Relaxed structures: Li2CdSnTe4

In Li2CdSnTe4, a fraction x of the Te atoms was replaced by Se. Every composition used one cell of 8 atoms with 4 of these sites, and the atoms and the lattice relaxed.

Li2CdSnTe4 (I-42m), relaxed in HSE06 (our DFT code):
{"group": "I-42m", "cell": {"a": 6.382, "c": 12.906}, "sites": [["Cd", "2a", 0, 0, 0], ["Li", "4d", 0, 0.5, 0.25], ["Sn", "2b", 0, 0, 0.5], ["Te", "8i", 0.2434, 0.2434, 0.6299]]}

Li2CdSnTe4 (I-42m), relaxed in PBEsol (our DFT code):
{"group": "I-42m", "cell": {"a": 6.338, "c": 12.701}, "sites": [["Cd", "2a", 0, 0, 0], ["Li", "4d", 0, 0.5, 0.25], ["Sn", "2b", 0, 0, 0.5], ["Te", "8i", 0.2459, 0.2459, 0.632]]}

Li2CdSnTe4 (I-42m), relaxed in HISS (our DFT code):
{"group": "I-42m", "cell": {"a": 6.347, "c": 12.907}, "sites": [["Cd", "2a", 0, 0, 0], ["Li", "4d", 0, 0.5, 0.25], ["Sn", "2b", 0, 0, 0.5], ["Te", "8i", 0.2431, 0.2431, 0.6288]]}

Li2CdSnTe4 (I-42m), relaxed in LDA (SIESTA):
{"group": "I-42m", "cell": {"a": 6.303, "c": 12.463}, "sites": [["Cd", "2a", 0, 0, 0], ["Li", "4d", 0, 0.5, 0.25], ["Sn", "2b", 0, 0, 0.5], ["Te", "8i", 0.2474, 0.2474, 0.6345]]}

Li2CdSnTe3Se (Cm), relaxed in PBEsol (our DFT code):
{"group": "Cm", "cell": {"a": 8.709, "b": 8.895, "c": 7.553, "beta": 124.5}, "sites": [["Cd", "2a", 0.4918, 0.5, 0.9875], ["Li", "4b", 0.0037, 0.2708, 0.5168], ["Se", "2a", 0.1201, 0.5, 0.7466], ["Sn", "2a", 0.0058, 0.5, 0.9944], ["Te", "2a", 0.1201, 0, 0.7164], ["Te", "4b", 0.1274, 0.2526, 0.2607]]}

Li2CdSnTe3Se (Cm), relaxed in HISS (our DFT code):
{"group": "Cm", "cell": {"a": 8.732, "b": 8.898, "c": 7.644, "beta": 124.26}, "sites": [["Cd", "2a", 0.0105, 0, 0.0111], ["Li", "4b", 0.4946, 0.2298, 0.4842], ["Se", "2a", 0.3822, 0, 0.2487], ["Sn", "2a", 0.4957, 0, 0.0066], ["Te", "2a", 0.3753, 0.5, 0.2747], ["Te", "4b", 0.3736, 0.2443, 0.7452]]}

Li2CdSnTe2Se2 (Fmm2), relaxed in PBEsol (our DFT code):
{"group": "Fmm2", "cell": {"a": 8.485, "b": 8.838, "c": 12.167}, "sites": [["Cd", "4a", 0, 0, 0.0128], ["Li", "8b", 0.25, 0.25, 0.2334], ["Se", "8d", 0.2389, 0, 0.6362], ["Sn", "4a", 0, 0, 0.5054], ["Te", "8c", 0, 0.2492, 0.3713]]}

Li2CdSnTe2Se2 (Fmm2), relaxed in r2SCAN (our DFT code):
{"group": "Fmm2", "cell": {"a": 8.572, "b": 8.875, "c": 12.364}, "sites": [["Cd", "4a", 0, 0, 0.012], ["Li", "8b", 0.25, 0.25, 0.2344], ["Se", "8d", 0.2375, 0, 0.6337], ["Sn", "4a", 0, 0, 0.5062], ["Te", "8c", 0, 0.247, 0.3728]]}

Li2CdSnTe2Se2 (Fmm2), relaxed in HISS (our DFT code):
{"group": "Fmm2", "cell": {"a": 8.51, "b": 8.826, "c": 12.352}, "sites": [["Cd", "4a", 0, 0, 0.0113], ["Li", "8b", 0.25, 0.25, 0.2346], ["Se", "8d", 0.2369, 0, 0.6324], ["Sn", "4a", 0, 0, 0.5065], ["Te", "8c", 0, 0.2457, 0.374]]}

Li2CdSnTe2Se2 (Fmm2), relaxed in LDA (SIESTA):
{"group": "Fmm2", "cell": {"a": 8.434, "b": 8.815, "c": 11.899}, "sites": [["Cd", "4a", 0, 0, 0.0139], ["Li", "8b", 0.25, 0.25, 0.2326], ["Se", "8d", 0.24, 0, 0.6396], ["Sn", "4a", 0, 0, 0.5042], ["Te", "8c", 0, 0.2485, 0.8687]]}

Li2CdSnTeSe3 (Cm), relaxed in PBEsol (our DFT code):
{"group": "Cm", "cell": {"a": 8.568, "b": 8.4, "c": 7.326, "beta": 125.11}, "sites": [["Cd", "2a", 0.0025, 0, 0.0128], ["Li", "4b", 0.489, 0.2284, 0.4843], ["Se", "2a", 0.1253, 0.5, 0.7533], ["Se", "4b", 0.1326, 0.2594, 0.2679], ["Sn", "2a", 0.01, 0.5, 0.0051], ["Te", "2a", 0.1191, 0, 0.7246]]}

Li2CdSnTeSe3 (Cm), relaxed in r2SCAN (our DFT code):
{"group": "Cm", "cell": {"a": 8.617, "b": 8.472, "c": 7.409, "beta": 124.96}, "sites": [["Cd", "2a", 0.0003, 0, 0.0122], ["Li", "4b", 0.4907, 0.2295, 0.4851], ["Se", "2a", 0.1227, 0.5, 0.7546], ["Se", "4b", 0.1318, 0.261, 0.264], ["Sn", "2a", 0.01, 0.5, 0.0058], ["Te", "2a", 0.1221, 0, 0.7293]]}

Li2CdSnTeSe3 (Cm), relaxed in HISS (our DFT code):
{"group": "Cm", "cell": {"a": 8.57, "b": 8.417, "c": 7.389, "beta": 124.85}, "sites": [["Cd", "2a", 0.0003, 0, 0.9886], ["Li", "4b", 0.009, 0.2702, 0.5147], ["Se", "2a", 0.3773, 0, 0.2429], ["Se", "4b", 0.3693, 0.2382, 0.7386], ["Sn", "2a", 0.49, 0, 0.9939], ["Te", "2a", 0.3756, 0.5, 0.268]]}

Li2CdSnSe4 (I-42m), relaxed in HSE06 (our DFT code):
{"group": "I-42m", "cell": {"a": 5.927, "c": 11.922}, "sites": [["Cd", "2a", 0, 0, 0], ["Li", "4d", 0, 0.5, 0.25], ["Se", "8i", 0.2401, 0.2401, 0.6298], ["Sn", "2b", 0, 0, 0.5]]}

Li2CdSnSe4 (I-42m), relaxed in LDA (SIESTA):
{"group": "I-42m", "cell": {"a": 5.86, "c": 11.531}, "sites": [["Cd", "2a", 0, 0, 0], ["Li", "4d", 0, 0.5, 0.25], ["Se", "8i", 0.2443, 0.2443, 0.6351], ["Sn", "2b", 0, 0, 0.5]]}
